Crystal record: Sc4Fe3RuIn4 (Imm2)

Sc4Fe3RuIn4 was built from ScRuIn (I4mm) by replacing 75% of the Ru by Fe in an ordered pattern.

PBEsol: plane-wave DFT, gave the structure
PET-OMat-S: machine-learned potential, relaxed for itself
HSE06: hybrid DFT, at the PBEsol geometry

Computing times, on virtual CPUs of a shared AMD EPYC server
Method | k-points | One run
PBEsol | 7×7×7 | 2.3 min on 4 CPUs
r2SCAN | 7×7×7 | 4.2 min on 2 CPUs
HSE06 | 4×4×4 | 2.2 min on 6 CPUs
PET-OMat-S | n/a | under 1 s on 1 CPU
One run is the wall time to compute the 12-atom cell from scratch, at fixed geometry with those k-points, plus any analysis of its bands, orbitals and charges, which differs between methods.

Bulk Sc4Fe3RuIn4 was computed with parallel spins. At its relaxed geometry under PBEsol, the lower of two antiparallel starts ends within 15 meV per magnetic atom, so the true order is left open. A review of the runs doubts the spin moment per atom from PBEsol, as the run may have ended in a false, metastable or unconverged electronic or spin state.

The crystal is orthorhombic (Imm2). Its primitive cell in POSCAR format:
Sc4Fe3RuIn4
1.0
3.3006 3.3006 0
1.651 -4.9517 -4.7615
-1.651 4.9517 -4.7615
Sc Fe Ru In
4 3 1 4
Direct
0 0.0021 0.0021
0.2511 0.7522 0.25
0.5 0.5004 0.5004
0.7489 0.25 0.7522
0.5 0.1447 0.1447
0.7505 0.8961 0.3951
0.2495 0.3951 0.8961
0 0.639 0.639
0.7486 0.5503 0.0531
0 0.3013 0.3013
0.2514 0.0531 0.5503
0.5 0.8026 0.8026

Property | PBEsol | PET-OMat-S | HSE06
Formation energy (eV/atom) | −0.205 | −0.177 | n/a
Spin moment per atom (μB) | 0.25 | n/a | 0.47
Volume per atom (Å³) | 17.29 | 17.85 | n/a
Bulk modulus (GPa) | n/a | 96 | n/a

It has no band gap in PBEsol, and the states at the Fermi level are mainly Fe d.

At 0 K, PET-OMat-S finds no imaginary vibration in a supercell of 24 atoms. Its PBEsol energy of mixing from ScRuIn and ScFeIn in the I4mm structure is +9 meV/atom.